Relaxed structures: Hf3ZrCN

Films of Hf3ZrCN with (010) faces were cut to different thicknesses. Each has the bulk's composition, and bare surfaces. Indices refer to the conventional cell of the ordered crystal (Amm2). The in-plane lattice was held at the bulk's, and all atoms relaxed.

The (010) surface of Hf3ZrCN (Amm2), 3.8 Å film, relaxed in PBEsol (VASP):
6
Lattice="7.5854 0 0 0 3.287 0 0 0 16.0858" pbc="T T F"
Hf 7.575 0 6.601
N 3.839 0 8.043
Zr 2.297 1.644 8.043
Hf 5.282 1.644 8.043
C 7.566 1.644 8.043
Hf 7.575 0 9.485

The (010) surface of Hf3ZrCN (Amm2), 7.5 Å film, relaxed in PBEsol (VASP):
12
Lattice="7.5854 0 0 0 3.287 0 0 0 19.8528" pbc="T T F"
Hf 7.576 0 6.628
N 3.842 0 8.012
Zr 2.275 1.644 8.024
C 7.563 1.644 8.048
Hf 5.297 1.644 8.055
Hf 7.582 0 9.595
Hf 3.789 0 10.258
N 0.049 0 11.841
Hf 1.504 1.644 11.798
C 3.77 1.644 11.804
Zr 6.068 1.644 11.828
Hf 3.783 0 13.224

The (010) surface of Hf3ZrCN (Amm2), 11.3 Å film, relaxed in PBEsol (VASP):
18
Lattice="7.5854 0 0 0 3.287 0 0 0 23.6198" pbc="T T F"
Hf 7.579 0 6.629
N 3.846 0 8.017
Zr 2.277 1.644 7.998
Hf 5.305 1.644 8.059
C 7.569 1.644 8.051
Hf 0.008 0 9.605
Hf 3.77 0 10.274
N 0.024 0 11.81
Hf 1.531 1.644 11.81
C 3.765 1.644 11.81
Zr 6.03 1.644 11.81
Hf 3.77 0 13.346
Hf 0.008 0 14.015
N 3.846 0 15.603
Zr 2.277 1.644 15.622
Hf 5.305 1.644 15.561
C 7.569 1.644 15.569
Hf 7.579 0 16.991

The (010) surface of Hf3ZrCN (Amm2), 15.1 Å film, relaxed in PBEsol (VASP):
24
Lattice="7.5854 0 0 0 3.287 0 0 0 27.3868" pbc="T T F"
Hf 7.579 0 6.633
N 3.852 0 8.012
Zr 2.282 1.644 7.996
Hf 5.309 1.644 8.062
C 7.574 1.644 8.056
Hf 0.018 0 9.607
Hf 3.769 0 10.274
N 0.025 0 11.818
Hf 1.528 1.644 11.814
C 3.764 1.644 11.803
Zr 6.032 1.644 11.794
Hf 3.78 0 13.355
Hf 7.573 0 14.031
N 3.818 0 15.569
Zr 2.239 1.644 15.593
Hf 5.32 1.644 15.573
C 7.556 1.644 15.584
Hf 7.561 0 17.113
Hf 3.811 0 17.78
Hf 1.516 1.644 19.325
C 3.782 1.644 19.331
N 0.06 0 19.375
Zr 6.075 1.644 19.391
Hf 3.786 0 20.754
